AuAsTe (P21/c)

The starting structure is a calculated one from the Alexandria database (agm001036835).

Method
We optimised the atoms and lattice with plane-wave PBEsol in VASP, keeping the symmetry. We then ran the hybrid HSE06 (VASP) on the result. For comparison we relaxed it with the machine-learned potential PET-MAD-S 1.6 and r2SCAN (VASP).

Computing times, on virtual CPUs of a shared Intel Xeon server
Method | k-points | One run
PBEsol (VASP) | 5×6×4 | 6.5 min on 1 CPU
r2SCAN (VASP) | 5×6×4 | 2.8 min on 6 CPUs
TM (VASP) | 5×6×4 | 2.8 min on 4 CPUs
HSE06 (VASP) | 6×6×4 | 50 min on 16 CPUs
PET-MAD-S 1.6 | n/a | under 1 s on 1 CPU
One run is the wall time to compute the 12-atom cell from scratch, at fixed geometry with those k-points, plus any analysis of its bands, orbitals and charges, which differs between methods. HSE06 (VASP) takes its exact exchange from every second k-point along each axis.

HSE06 tends to make a metal's bands too wide and its moments too large, so a GGA is often nearer to measurement. The density of states is a broadened average over interpolated bands, and can be 20% or more from the value at the Fermi level itself.

Properties
Formation energy (eV/atom): PBEsol gives 0.012, PET-MAD-S 1.6 gives 0.007, r2SCAN gives −0.010
Volume per atom (Å³): PBEsol gives 25.64, PET-MAD-S 1.6 gives 26.98, r2SCAN gives 26.85
Bulk modulus (GPa): PBEsol gives 52
Density of states within 0.4 eV of E_F (states/eV per atom): PBEsol gives 0.29, HSE06 gives 0.18, r2SCAN gives 0.24
Shear modulus (GPa): PBEsol gives 19
Debye temperature from elasticity (K): PBEsol gives 168
Highest phonon at Γ (cm⁻¹): PBEsol gives 207, PET-MAD-S 1.6 gives 211

It has no band gap in PBEsol, and the states at the Fermi level are mainly Te p and Au d. It has none in HSE06 either.

Stability
At 0 K, PBEsol finds no imaginary vibration at the zone centre, though PET-MAD-S 1.6 finds almost no stiffness against one strain.

Structure
data_AuAsTe
_symmetry_space_group_name_H-M 'P21/c'
_symmetry_Int_Tables_number 14
_cell_length_a 6.153
_cell_length_b 5.794
_cell_length_c 8.634
_cell_angle_alpha 90
_cell_angle_beta 91.74
_cell_angle_gamma 90
loop_
_atom_site_label
_atom_site_fract_x
_atom_site_fract_y
_atom_site_fract_z
As1 0.8693 0.0778 0.13
Te1 0.3723 0.1988 0.3933
Au1 0.2419 0.8966 0.16